Tetragonal Mg2Hg3Se5 from first principles

This crystal was derived from Mg2Cd3S5 (I-4m2; itself made from CdS by substitution) by replacing Cd by Hg, then replacing S by Se.

The geometry is from r2SCAN (VASP, 450 eV cutoff) under symmetry constraints. Single-point runs followed with the hybrid HSE06 (VASP). Values from PBEsol (VASP) follow a separate relaxation.

Computing times, on virtual CPUs of a shared Intel Xeon server
Method | k-points | One run
r2SCAN (VASP) | 6×6×6 | 7.5 min on 2 CPUs
PBEsol (VASP) | 6×6×6 | 3.6 min on 1 CPU
HSE06 (VASP) | 3×3×3 | 4.2 min on 12 CPUs
revM06 (VASP) | 3×3×3 | 3.8 min on 12 CPUs
One run is the wall time to compute the 10-atom cell from scratch, at fixed geometry with those k-points, plus any analysis of its bands, orbitals and charges, which differs between methods.

Spin-orbit coupling is left out of the properties listed below, though the crystal holds Hg. Optical values are for the mean permittivity over polarisations, from direct transitions, broadened by 0.1 eV or more, and lack excitons, local fields and phonons. They have a k-mesh of their own (8×8×8), which can leave them a few per cent off. For HSE06 they come from the transitions of r2SCAN, all moved by the difference between the direct gaps, which can jump by a few tenths of an eV where that gap changes its k-point or its bands. The onset of absorption is not the band gap. In tests on known crystals, it was typically 23% too low in PBEsol and 8% too low in r2SCAN, but 9% too high with the hybrid HSE06. In tests on transparent crystals, the index at 589 nm was typically 11% too high in PBEsol and 6% too high in r2SCAN, and 3 or 4% off with the hybrid HSE06.

data_Mg2Hg3Se5
_symmetry_space_group_name_H-M 'I-4m2'
_symmetry_Int_Tables_number 119
_cell_length_a 4.329
_cell_length_b 4.329
_cell_length_c 30.095
_cell_angle_alpha 90
_cell_angle_beta 90
_cell_angle_gamma 90
loop_
_atom_site_label
_atom_site_fract_x
_atom_site_fract_y
_atom_site_fract_z
Mg1 0 0 0.4011
Se1 0 0.5 0.1452
Se2 0.5 0 0.0525
Se3 0.5 0 0.25
Hg1 0 0 0.1978
Hg2 0 0 0

Mg has 4 Se at 2.57 to 2.58 Å; Hg has 4 Se at 2.67 to 2.68 Å.

Property | r2SCAN | HSE06 | PBEsol
Band gap (eV) | 0.61 | 1.10 | 0.19
Formation energy (eV/atom) | −0.721 | n/a | −0.594
Volume per atom (Å³) | 28.21 | n/a | 27.82
Onset of strong absorption (10 per μm), in eV | 2.11 | 2.46 | 1.80
Reflectance at 589 nm (%) | 26.5 | 23.4 | 31.3
Refractive index at 589 nm | 3.04 | 2.79 | 3.29

In r2SCAN the gap is direct; the valence edge is mainly Se p; the conduction edge is mainly Hg s and Se s. revM06 typically makes a semiconductor's gap 1.3 eV too wide. The hybrid revM06 in the program VASP disagrees on the band gap, giving 2.55 eV.

At 0 K, PBEsol finds no imaginary vibration at the zone centre.